Relaxed structures: Nb2GaAl3

Hydrostatic pressure was applied to Nb2GaAl3. The atoms and the lattice relaxed at each pressure.

Nb2GaAl3 (R-3m), relaxed in LDA (VASP):
{"group": "R-3m", "cell": {"a": 5.073, "c": 12.193}, "sites": [["Al", "9d", 0, 0.5, 0.5], ["Ga", "3a", 0, 0, 0], ["Nb", "6c", 0, 0, 0.3768]]}

Nb2GaAl3 (R-3m), at 3 GPa, relaxed in r2SCAN (our DFT code):
{"group": "R-3m", "cell": {"a": 5.093, "c": 12.258}, "sites": [["Al", "9d", 0, 0.5, 0.5], ["Ga", "3a", 0, 0, 0], ["Nb", "6c", 0, 0, 0.3767]]}

Nb2GaAl3 (R-3m), at 3 GPa, relaxed in PBEsol (our DFT code):
{"group": "R-3m", "cell": {"a": 5.074, "c": 12.213}, "sites": [["Al", "9d", 0, 0.5, 0.5], ["Ga", "3a", 0, 0, 0], ["Nb", "6c", 0, 0, 0.3767]]}

Nb2GaAl3 (R-3m), at 3 GPa, relaxed in BEEF-vdW (VASP):
{"group": "R-3m", "cell": {"a": 5.113, "c": 12.341}, "sites": [["Al", "9d", 0, 0.5, 0.5], ["Ga", "3a", 0, 0, 0], ["Nb", "6c", 0, 0, 0.3767]]}

Nb2GaAl3 (R-3m), at 3 GPa, relaxed in r2SCAN+SOC (our DFT code):
{"group": "R-3m", "cell": {"a": 5.094, "c": 12.254}, "sites": [["Al", "9d", 0, 0.5, 0.5], ["Ga", "3a", 0, 0, 0], ["Nb", "6c", 0, 0, 0.3766]]}

Nb2GaAl3 (R-3m), at 3 GPa, relaxed in HSE06 (our DFT code):
{"group": "R-3m", "cell": {"a": 5.088, "c": 12.238}, "sites": [["Al", "9d", 0, 0.5, 0.5], ["Ga", "3a", 0, 0, 0], ["Nb", "6c", 0, 0, 0.3778]]}

Nb2GaAl3 (R-3m), at 6 GPa, relaxed in r2SCAN (our DFT code):
{"group": "R-3m", "cell": {"a": 5.062, "c": 12.19}, "sites": [["Al", "9d", 0, 0.5, 0.5], ["Ga", "3a", 0, 0, 0], ["Nb", "6c", 0, 0, 0.3765]]}

Nb2GaAl3 (R-3m), at 6 GPa, relaxed in PBEsol (our DFT code):
{"group": "R-3m", "cell": {"a": 5.042, "c": 12.145}, "sites": [["Al", "9d", 0, 0.5, 0.5], ["Ga", "3a", 0, 0, 0], ["Nb", "6c", 0, 0, 0.3765]]}

Nb2GaAl3 (R-3m), at 6 GPa, relaxed in BEEF-vdW (VASP):
{"group": "R-3m", "cell": {"a": 5.08, "c": 12.267}, "sites": [["Al", "9d", 0, 0.5, 0.5], ["Ga", "3a", 0, 0, 0], ["Nb", "6c", 0, 0, 0.3765]]}

Nb2GaAl3 (R-3m), at 6 GPa, relaxed in r2SCAN+SOC (our DFT code):
{"group": "R-3m", "cell": {"a": 5.063, "c": 12.187}, "sites": [["Al", "9d", 0, 0.5, 0.5], ["Ga", "3a", 0, 0, 0], ["Nb", "6c", 0, 0, 0.3765]]}

Nb2GaAl3 (R-3m), at 6 GPa, relaxed in HSE06 (our DFT code):
{"group": "R-3m", "cell": {"a": 5.057, "c": 12.172}, "sites": [["Al", "9d", 0, 0.5, 0.5], ["Ga", "3a", 0, 0, 0], ["Nb", "6c", 0, 0, 0.3776]]}

Nb2GaAl3 (R-3m), at 9 GPa, relaxed in r2SCAN (our DFT code):
{"group": "R-3m", "cell": {"a": 5.034, "c": 12.126}, "sites": [["Al", "9d", 0, 0.5, 0.5], ["Ga", "3a", 0, 0, 0], ["Nb", "6c", 0, 0, 0.3763]]}

Nb2GaAl3 (R-3m), at 9 GPa, relaxed in PBEsol (our DFT code):
{"group": "R-3m", "cell": {"a": 5.013, "c": 12.083}, "sites": [["Al", "9d", 0, 0.5, 0.5], ["Ga", "3a", 0, 0, 0], ["Nb", "6c", 0, 0, 0.3763]]}

Nb2GaAl3 (R-3m), at 9 GPa, relaxed in LDA (VASP):
{"group": "R-3m", "cell": {"a": 4.983, "c": 12.0}, "sites": [["Al", "9d", 0, 0.5, 0.5], ["Ga", "3a", 0, 0, 0], ["Nb", "6c", 0, 0, 0.3763]]}

Nb2GaAl3 (R-3m), at 9 GPa, relaxed in BEEF-vdW (VASP):
{"group": "R-3m", "cell": {"a": 5.05, "c": 12.199}, "sites": [["Al", "9d", 0, 0.5, 0.5], ["Ga", "3a", 0, 0, 0], ["Nb", "6c", 0, 0, 0.3764]]}

Nb2GaAl3 (R-3m), at 9 GPa, relaxed in r2SCAN+SOC (our DFT code):
{"group": "R-3m", "cell": {"a": 5.034, "c": 12.125}, "sites": [["Al", "9d", 0, 0.5, 0.5], ["Ga", "3a", 0, 0, 0], ["Nb", "6c", 0, 0, 0.3763]]}

Nb2GaAl3 (R-3m), at 9 GPa, relaxed in HSE06 (our DFT code):
{"group": "R-3m", "cell": {"a": 5.029, "c": 12.109}, "sites": [["Al", "9d", 0, 0.5, 0.5], ["Ga", "3a", 0, 0, 0], ["Nb", "6c", 0, 0, 0.3774]]}
